Relaxed structures: Nb

Biaxial strain was applied to pure Nb in the (001) plane. Positive strain is tensile. The atoms and the rest of the lattice relaxed, so that the only stress is the imposed one.

Nb (Im-3m), -1% biaxial strain in the (001) plane, relaxed in PBEsol (VASP):
{"group": "I4/mmm", "cell": {"a": 3.238, "c": 3.309}, "sites": [["Nb", "2a", 0, 0, 0]]}

Nb (Im-3m), +1% biaxial strain in the (001) plane, relaxed in PBEsol (VASP):
{"group": "I4/mmm", "cell": {"a": 3.303, "c": 3.234}, "sites": [["Nb", "2a", 0, 0, 0]]}

Nb (Im-3m), +2% biaxial strain in the (001) plane, relaxed in PBEsol (VASP):
{"group": "I4/mmm", "cell": {"a": 3.336, "c": 3.196}, "sites": [["Nb", "2a", 0, 0, 0]]}

Nb (Im-3m), +2% biaxial strain in the (001) plane, other dimensions held, relaxed in PBEsol (VASP):
{"group": "I4/mmm", "cell": {"a": 3.336, "c": 3.271}, "sites": [["Nb", "2a", 0, 0, 0]]}
